Crystal record: ScInAl2N4 (P4/mmm)

The starting structure is that of ScN (Fm-3m), with 1/2 of the Sc replaced by Al and 1/4 of the Sc replaced by In in one ordered arrangement.

We optimised the atoms and lattice with plane-wave PBEsol in VASP, keeping the symmetry. We then ran r2SCAN (VASP) and PBE (Quantum ESPRESSO) on the result. For comparison we relaxed it with the machine-learned potential PET-OMat-S+D3(BJ).

Computing times, on virtual CPUs of a shared server
Method | k-points | One run
PBEsol (VASP) | 9×9×3 | not given
PBE (Quantum ESPRESSO) | 9×9×3 | 2.5 min on 1 CPU
r2SCAN (VASP) | 9×9×3 | not given
PET-OMat-S+D3(BJ) | n/a | under 1 s on 1 CPU
One run is the wall time to compute the 8-atom cell from scratch, at fixed geometry with those k-points, plus any analysis of its bands, orbitals and charges, which differs between methods.

A machine-learned potential finds that this structure, once disturbed, distorts and gains at least 78 meV per atom.

Property | Method and value
Band gap (eV) | PBEsol gives 0.31, r2SCAN gives 0.82, PBE gives 0.39
Formation energy (eV/atom) | PBEsol gives −0.958, PET-OMat-S+D3(BJ) gives −0.974
Volume per atom (Å³) | PBEsol gives 10.34, PET-OMat-S+D3(BJ) gives 10.35
Bulk modulus (GPa) | PBEsol gives 220, PET-OMat-S+D3(BJ) gives 209
Shear modulus (GPa) | PBEsol gives 152, PET-OMat-S+D3(BJ) gives 147
Debye temperature from elasticity (K) | PBEsol gives 802, PET-OMat-S+D3(BJ) gives 788

In PBEsol the gap is indirect; the valence edge is mainly N p; the conduction edge is mainly Sc d.

At 0 K, PET-OMat-S+D3(BJ) finds it unstable, with imaginary vibration at the zone centre (down to 90i cm⁻¹).

The crystal is tetragonal (P4/mmm). Its primitive cell in POSCAR format:
ScInAl2N4
1.0
3.0819 0 0
0 3.0819 0
0 0 8.7111
N Al Sc In
4 2 1 1
Direct
0 0 0.5
0.5 0.5 0.2452
0 0 0
0.5 0.5 0.7548
0 0 0.7557
0 0 0.2443
0.5 0.5 0
0.5 0.5 0.5

Sc has 6 N at 2.14 to 2.18 Å; Al has 6 N at 2.13 to 2.23 Å; In has 6 N at 2.18 to 2.22 Å.